Relaxed structures: Mg4IrPtAl2

In Mg4IrPtAl2, one Pt atom in 4 was replaced by Zn, Pd or Ag. All runs used one cell of 32 atoms, in which the atoms and the lattice relaxed.

Mg4IrPtAl2 (P-6m2), relaxed in r2SCAN:
{"group": "P-6m2", "cell": {"a": 4.344, "c": 8.594}, "sites": [["Al", "1c", "1/3", "2/3", 0], ["Al", "1d", "1/3", "2/3", 0.5], ["Ir", "1a", 0, 0, 0], ["Mg", "2g", 0, 0, 0.3292], ["Mg", "2i", "2/3", "1/3", 0.1675], ["Pt", "1f", "2/3", "1/3", 0.5]]}

Mg4IrPtAl2 (P-6m2), relaxed in r2SCAN+SOC:
{"group": "P-6m2", "cell": {"a": 4.339, "c": 8.59}, "sites": [["Al", "1e", "2/3", "1/3", 0], ["Al", "1f", "2/3", "1/3", 0.5], ["Ir", "1a", 0, 0, 0], ["Mg", "2g", 0, 0, 0.3291], ["Mg", "2h", "1/3", "2/3", 0.1675], ["Pt", "1d", "1/3", "2/3", 0.5]]}

Mg4IrPtAl2 (P-6m2), relaxed in HSE12:
{"group": "P-6m2", "cell": {"a": 4.325, "c": 8.642}, "sites": [["Al", "1c", "1/3", "2/3", 0], ["Al", "1d", "1/3", "2/3", 0.5], ["Ir", "1a", 0, 0, 0], ["Mg", "2g", 0, 0, 0.3286], ["Mg", "2i", "2/3", "1/3", 0.1687], ["Pt", "1f", "2/3", "1/3", 0.5]]}

Zn substituting for Pt in Mg4IrPtAl2 (P-6m2), 1 in 4, relaxed in r2SCAN:
{"group": "P-6m2", "cell": {"a": 8.676, "c": 8.683}, "sites": [["Al", "1e", "2/3", "1/3", 0], ["Al", "1f", "2/3", "1/3", 0.5], ["Al", "3j", 0.1669, 0.3339, 0], ["Al", "3k", 0.1697, 0.3395, 0.5], ["Ir", "1c", "1/3", "2/3", 0], ["Ir", "3j", 0.3333, 0.1666, 0], ["Mg", "2g", 0, 0, 0.1621], ["Mg", "2h", "1/3", "2/3", 0.3259], ["Mg", "6n", 0.0017, 0.5009, 0.165], ["Mg", "6n", 0.338, 0.169, 0.3261], ["Pt", "3k", 0.5007, 0.0013, 0.5], ["Zn", "1b", 0, 0, 0.5]]}

Zn substituting for Pt in Mg4IrPtAl2 (P-6m2), 1 in 4, relaxed in PBEsol:
{"group": "P-6m2", "cell": {"a": 8.671, "c": 8.633}, "sites": [["Al", "1e", "2/3", "1/3", 0], ["Al", "1f", "2/3", "1/3", 0.5], ["Al", "3j", 0.1669, 0.3339, 0], ["Al", "3k", 0.1695, 0.339, 0.5], ["Ir", "1c", "1/3", "2/3", 0], ["Ir", "3j", 0.3332, 0.1666, 0], ["Mg", "2g", 0, 0, 0.1633], ["Mg", "2h", "1/3", "2/3", 0.3253], ["Mg", "6n", 0.0019, 0.5009, 0.1659], ["Mg", "6n", 0.3383, 0.1692, 0.3251], ["Pt", "3k", 0.5007, 0.0014, 0.5], ["Zn", "1b", 0, 0, 0.5]]}

Zn substituting for Pt in Mg4IrPtAl2 (P-6m2), 1 in 4, relaxed in r2SCAN+SOC:
{"group": "P-6m2", "cell": {"a": 8.672, "c": 8.668}, "sites": [["Al", "1e", "2/3", "1/3", 0], ["Al", "1f", "2/3", "1/3", 0.5], ["Al", "3j", 0.1669, 0.3338, 0], ["Al", "3k", 0.1699, 0.3398, 0.5], ["Ir", "1c", "1/3", "2/3", 0], ["Ir", "3j", 0.3333, 0.1666, 0], ["Mg", "2g", 0, 0, 0.162], ["Mg", "2h", "1/3", "2/3", 0.3258], ["Mg", "6n", 0.0017, 0.5008, 0.1649], ["Mg", "6n", 0.3381, 0.1691, 0.3259], ["Pt", "3k", 0.5007, 0.0014, 0.5], ["Zn", "1b", 0, 0, 0.5]]}

Zn substituting for Pt in Mg4IrPtAl2 (P-6m2), 1 in 4, relaxed in HSE06:
{"group": "P-6m2", "cell": {"a": 8.672, "c": 8.699}, "sites": [["Al", "1a", 0, 0, 0], ["Al", "1b", 0, 0, 0.5], ["Al", "3j", 0.5003, 0.0006, 0], ["Al", "3k", 0.504, 0.008, 0.5], ["Ir", "1e", "2/3", "1/3", 0], ["Ir", "3j", 0.1667, 0.3334, 0], ["Mg", "2h", "1/3", "2/3", 0.1623], ["Mg", "2i", "2/3", "1/3", 0.3246], ["Mg", "6n", 0.1639, 0.3278, 0.3249], ["Mg", "6n", 0.3352, 0.1676, 0.1655], ["Pt", "3k", 0.3318, 0.1659, 0.5], ["Zn", "1d", "1/3", "2/3", 0.5]]}

Zn substituting for Pt in Mg4IrPtAl2 (P-6m2), 1 in 4, relaxed in HSE12:
{"group": "P-6m2", "cell": {"a": 8.656, "c": 8.707}, "sites": [["Al", "1c", "1/3", "2/3", 0], ["Al", "1d", "1/3", "2/3", 0.5], ["Al", "3j", 0.3328, 0.1664, 0], ["Al", "3k", 0.3252, 0.1626, 0.5], ["Ir", "1a", 0, 0, 0], ["Ir", "3j", 0.5001, 0.0002, 0], ["Mg", "2g", 0, 0, 0.3246], ["Mg", "2i", "2/3", "1/3", 0.1623], ["Mg", "6n", 0.0055, 0.5027, 0.325], ["Mg", "6n", 0.1657, 0.3314, 0.1656], ["Pt", "3k", 0.1674, 0.3349, 0.5], ["Zn", "1f", "2/3", "1/3", 0.5]]}

Pd substituting for Pt in Mg4IrPtAl2 (P-6m2), 1 in 4, relaxed in r2SCAN:
{"group": "P-6m2", "cell": {"a": 8.694, "c": 8.598}, "sites": [["Al", "1e", "2/3", "1/3", 0], ["Al", "1f", "2/3", "1/3", 0.5], ["Al", "3j", 0.1668, 0.3335, 0], ["Al", "3k", 0.1675, 0.3349, 0.5], ["Ir", "1c", "1/3", "2/3", 0], ["Ir", "3j", 0.3335, 0.1667, 0], ["Mg", "2g", 0, 0, 0.1664], ["Mg", "2h", "1/3", "2/3", 0.329], ["Mg", "6n", 0.0005, 0.5002, 0.1673], ["Mg", "6n", 0.3344, 0.1672, 0.3288], ["Pd", "1b", 0, 0, 0.5], ["Pt", "3k", 0.5002, 0.0004, 0.5]]}

Pd substituting for Pt in Mg4IrPtAl2 (P-6m2), 1 in 4, relaxed in PBEsol:
{"group": "P-6m2", "cell": {"a": 8.689, "c": 8.547}, "sites": [["Al", "1e", "2/3", "1/3", 0], ["Al", "1f", "2/3", "1/3", 0.5], ["Al", "3j", 0.1667, 0.3335, 0], ["Al", "3k", 0.1672, 0.3343, 0.5], ["Ir", "1c", "1/3", "2/3", 0], ["Ir", "3j", 0.3334, 0.1667, 0], ["Mg", "2g", 0, 0, 0.1675], ["Mg", "2h", "1/3", "2/3", 0.3281], ["Mg", "6n", 0.0005, 0.5002, 0.1681], ["Mg", "6n", 0.3343, 0.1672, 0.3278], ["Pd", "1b", 0, 0, 0.5], ["Pt", "3k", 0.5002, 0.0003, 0.5]]}

Pd substituting for Pt in Mg4IrPtAl2 (P-6m2), 1 in 4, relaxed in r2SCAN+SOC:
{"group": "P-6m2", "cell": {"a": 8.687, "c": 8.592}, "sites": [["Al", "1c", "1/3", "2/3", 0], ["Al", "1d", "1/3", "2/3", 0.5], ["Al", "3j", 0.3332, 0.1666, 0], ["Al", "3k", 0.3315, 0.1658, 0.5], ["Ir", "1a", 0, 0, 0], ["Ir", "3j", 0.0002, 0.5001, 0], ["Mg", "2g", 0, 0, 0.3288], ["Mg", "2i", "2/3", "1/3", 0.1663], ["Mg", "6n", 0.0012, 0.5006, 0.3286], ["Mg", "6n", 0.1664, 0.3328, 0.1673], ["Pd", "1f", "2/3", "1/3", 0.5], ["Pt", "3k", 0.1668, 0.3337, 0.5]]}

Pd substituting for Pt in Mg4IrPtAl2 (P-6m2), 1 in 4, relaxed in HSE06:
{"group": "P-6m2", "cell": {"a": 8.677, "c": 8.631}, "sites": [["Al", "1e", "2/3", "1/3", 0], ["Al", "1f", "2/3", "1/3", 0.5], ["Al", "3j", 0.1668, 0.3336, 0], ["Al", "3k", 0.1677, 0.3354, 0.5], ["Ir", "1c", "1/3", "2/3", 0], ["Ir", "3j", 0.3334, 0.1667, 0], ["Mg", "2g", 0, 0, 0.1669], ["Mg", "2h", "1/3", "2/3", 0.3279], ["Mg", "6n", 0.0007, 0.5003, 0.168], ["Mg", "6n", 0.3349, 0.1674, 0.3278], ["Pd", "1b", 0, 0, 0.5], ["Pt", "3k", 0.5002, 0.0005, 0.5]]}

Pd substituting for Pt in Mg4IrPtAl2 (P-6m2), 1 in 4, relaxed in HSE12:
{"group": "P-6m2", "cell": {"a": 8.659, "c": 8.644}, "sites": [["Al", "1c", "1/3", "2/3", 0], ["Al", "1d", "1/3", "2/3", 0.5], ["Al", "3j", 0.333, 0.1665, 0], ["Al", "3k", 0.331, 0.1655, 0.5], ["Ir", "1a", 0, 0, 0], ["Ir", "3j", 0.0001, 0.5001, 0], ["Mg", "2g", 0, 0, 0.3279], ["Mg", "2i", "2/3", "1/3", 0.1669], ["Mg", "6n", 0.0016, 0.5008, 0.3279], ["Mg", "6n", 0.1663, 0.3326, 0.1682], ["Pd", "1f", "2/3", "1/3", 0.5], ["Pt", "3k", 0.1669, 0.3339, 0.5]]}

Ag substituting for Pt in Mg4IrPtAl2 (P-6m2), 1 in 4, relaxed in r2SCAN:
{"group": "P-6m2", "cell": {"a": 8.704, "c": 8.657}, "sites": [["Ag", "1d", "1/3", "2/3", 0.5], ["Al", "1a", 0, 0, 0], ["Al", "1b", 0, 0, 0.5], ["Al", "3j", 0.5002, 0.0003, 0], ["Al", "3k", 0.5046, 0.0092, 0.5], ["Ir", "1e", "2/3", "1/3", 0], ["Ir", "3j", 0.1666, 0.3332, 0], ["Mg", "2h", "1/3", "2/3", 0.1629], ["Mg", "2i", "2/3", "1/3", 0.3266], ["Mg", "6n", 0.1645, 0.3289, 0.3271], ["Mg", "6n", 0.3346, 0.1673, 0.1659], ["Pt", "3k", 0.3319, 0.1659, 0.5]]}

Ag substituting for Pt in Mg4IrPtAl2 (P-6m2), 1 in 4, relaxed in PBEsol:
{"group": "P-6m2", "cell": {"a": 8.696, "c": 8.61}, "sites": [["Ag", "1d", "1/3", "2/3", 0.5], ["Al", "1a", 0, 0, 0], ["Al", "1b", 0, 0, 0.5], ["Al", "3j", 0.5002, 0.0003, 0], ["Al", "3k", 0.5042, 0.0084, 0.5], ["Ir", "1e", "2/3", "1/3", 0], ["Ir", "3j", 0.1666, 0.3332, 0], ["Mg", "2h", "1/3", "2/3", 0.1641], ["Mg", "2i", "2/3", "1/3", 0.3258], ["Mg", "6n", 0.1644, 0.3289, 0.3261], ["Mg", "6n", 0.3346, 0.1673, 0.1668], ["Pt", "3k", 0.3319, 0.1659, 0.5]]}

Ag substituting for Pt in Mg4IrPtAl2 (P-6m2), 1 in 4, relaxed in r2SCAN+SOC:
{"group": "P-6m2", "cell": {"a": 8.701, "c": 8.64}, "sites": [["Ag", "1d", "1/3", "2/3", 0.5], ["Al", "1a", 0, 0, 0], ["Al", "1b", 0, 0, 0.5], ["Al", "3j", 0.5001, 0.0003, 0], ["Al", "3k", 0.5048, 0.0095, 0.5], ["Ir", "1e", "2/3", "1/3", 0], ["Ir", "3j", 0.1666, 0.3331, 0], ["Mg", "2h", "1/3", "2/3", 0.1628], ["Mg", "2i", "2/3", "1/3", 0.3265], ["Mg", "6n", 0.1644, 0.3287, 0.3269], ["Mg", "6n", 0.3346, 0.1673, 0.166], ["Pt", "3k", 0.3319, 0.1659, 0.5]]}

Ag substituting for Pt in Mg4IrPtAl2 (P-6m2), 1 in 4, relaxed in HSE06:
{"group": "P-6m2", "cell": {"a": 8.694, "c": 8.679}, "sites": [["Ag", "1d", "1/3", "2/3", 0.5], ["Al", "1a", 0, 0, 0], ["Al", "1b", 0, 0, 0.5], ["Al", "3j", 0.5002, 0.0003, 0], ["Al", "3k", 0.5052, 0.0104, 0.5], ["Ir", "1e", "2/3", "1/3", 0], ["Ir", "3j", 0.1666, 0.3332, 0], ["Mg", "2h", "1/3", "2/3", 0.1634], ["Mg", "2i", "2/3", "1/3", 0.3255], ["Mg", "6n", 0.1642, 0.3283, 0.3261], ["Mg", "6n", 0.3347, 0.1674, 0.1666], ["Pt", "3k", 0.3317, 0.1658, 0.5]]}

Ag substituting for Pt in Mg4IrPtAl2 (P-6m2), 1 in 4, relaxed in HSE12:
{"group": "P-6m2", "cell": {"a": 8.679, "c": 8.685}, "sites": [["Ag", "1d", "1/3", "2/3", 0.5], ["Al", "1a", 0, 0, 0], ["Al", "1b", 0, 0, 0.5], ["Al", "3j", 0.5001, 0.0003, 0], ["Al", "3k", 0.5053, 0.0107, 0.5], ["Ir", "1e", "2/3", "1/3", 0], ["Ir", "3j", 0.1666, 0.3332, 0], ["Mg", "2h", "1/3", "2/3", 0.1634], ["Mg", "2i", "2/3", "1/3", 0.3256], ["Mg", "6n", 0.1642, 0.3283, 0.3263], ["Mg", "6n", 0.3347, 0.1674, 0.1667], ["Pt", "3k", 0.3317, 0.1658, 0.5]]}
